Crystal record: PtNi2Co3 (P4/mmm)

This crystal was modelled from PtNi2Al3 (P4/mmm) by replacing Al by Co.

How was it computed?
We optimised the atoms and lattice with plane-wave r2SCAN in our DFT code, keeping the symmetry. For comparison we relaxed it with PBEsol (our DFT code) and the machine-learned potential PET-OMat-S.

Computing times, on virtual CPUs of a shared AMD EPYC server
Method | k-points | One run
r2SCAN (our DFT code) | 12×12×4 | 94 s on 1 CPU
PBEsol (our DFT code) | 12×12×4 | 48 s on 1 CPU
r2SCAN+SOC (VASP) | 12×12×4 | not given
r2SCAN+rVV10 (our DFT code) | 12×12×4 | 63 s on 1 CPU
PET-OMat-S | n/a | 1.2 s on 1 CPU
One run is the wall time to compute the 6-atom cell from scratch, at fixed geometry with those k-points, plus any analysis of its bands, orbitals and charges, which differs between methods.

The cell's proportions changed by 36% as it relaxed. r2SCAN tends to overstate a metal's moments. Bulk PtNi2Co3 was computed with parallel spins. At its relaxed geometry under PBEsol, the lower of two antiparallel starts ends about 25 meV per magnetic atom higher, and no other order was tried.

What does the calculation predict?
Formation energy (eV/atom): r2SCAN gives −0.004, PBEsol gives 0.032, PET-OMat-S gives 0.015
Spin moment per atom (μB): r2SCAN gives 1.28, PBEsol gives 1.14
Volume per atom (Å³): r2SCAN gives 11.71, PBEsol gives 11.36, PET-OMat-S gives 11.79
Bulk modulus (GPa): PBEsol gives 239, PET-OMat-S gives 162

It has no band gap in r2SCAN, and the states at the Fermi level are mainly Co d and Ni d. Local-orbital PBEsol in the program CP2K has no result, as it didn't converge within the allowed steps. The hybrid HSE06 in our DFT code has no result, as it relaxes the crystal to another structure.

What is known of its stability?
At 0 K, r2SCAN finds no imaginary vibration at the zone centre.

Where are the atoms?
The crystal is tetragonal (P4/mmm). Its primitive cell in POSCAR format:
PtNi2Co3
1.0
2.5621 0 0
0 2.5621 0
0 0 10.6996
Co Ni Pt
3 2 1
Direct
0.5 0.5 0.5
0.5 0.5 0.1815
0.5 0.5 0.8185
0 0 0.3432
0 0 0.6568
0 0 0